Computed properties of Mo2CAs (P-3m1)

Mo2CAs was built from Mo2CN (P-3m1; itself made from NbN by substitution) by replacing N by As.

PBEsol: plane-wave DFT, gave the structure
PET-MAD-S 1.6: machine-learned potential, relaxed for itself

Computing times, on virtual CPUs of a shared Intel Xeon (Granite Rapids) server
Method | k-points | One run
PBEsol | 14×14×7 | 40 s on 1 CPU
r2SCAN | 14×14×7 | 78 s on 1 CPU
PET-MAD-S 1.6 | n/a | under 1 s on 1 CPU
One run is the wall time to compute the 4-atom cell from scratch, at fixed geometry with those k-points, plus any analysis of its bands, orbitals and charges, which differs between methods.

The formation energy's elemental references include diamond-cubic C. The plasma energy is the unscreened one, from the bands' slopes on the Fermi surface, which was sampled on a fine grid of its own, and not on the k-mesh. It is not the plasmon's energy, which is shifted by transitions between bands. Among metals that have been measured, Drude fits to optical data mostly come within 10% of such values for simple and noble metals. They are up to about 40% lower for transition metals and their compounds, and lower still for strongly correlated ones. The mean over directions is a root mean square. The resistivity is only the part that phonons cause in a perfect, ordered crystal, by the Boltzmann equation with harmonic phonons and no thermal expansion. In tests, half of 39 compounds measured 1.2 to 2 times PBEsol's, in part from their defects. A third measured more, carbides often several times as much, and a few somewhat less. The mean over directions is the inverse of the mean conductivity, and is near a polycrystal's value.

The crystal is trigonal (P-3m1). Its primitive cell in fractional coordinates:
a, b, c = 3.068, 3.068, 6.411 Å; α, β, γ = 90°, 90°, 120°
C 0 0 0
As 0 0 0.5
Mo 0.6667 0.3333 0.8219
Mo 0.3333 0.6667 0.1781

Property | PBEsol | PET-MAD-S 1.6
Formation energy (eV/atom) | −0.127 | −0.021
Volume per atom (Å³) | 13.07 | 13.02
Resistivity from phonons at 300 K (mean over directions), in μΩ cm | 25.7 | n/a
Drude plasma energy (mean over directions), in eV | 5.32 | n/a

It has no band gap in PBEsol, and the states at the Fermi level are mainly Mo d. r2SCAN in a DFT program disagrees on the resistivity from phonons at 300 K (mean over directions), giving 33.5 μΩ cm.

At 0 K, PBEsol finds no imaginary vibration in a supercell of 72 atoms.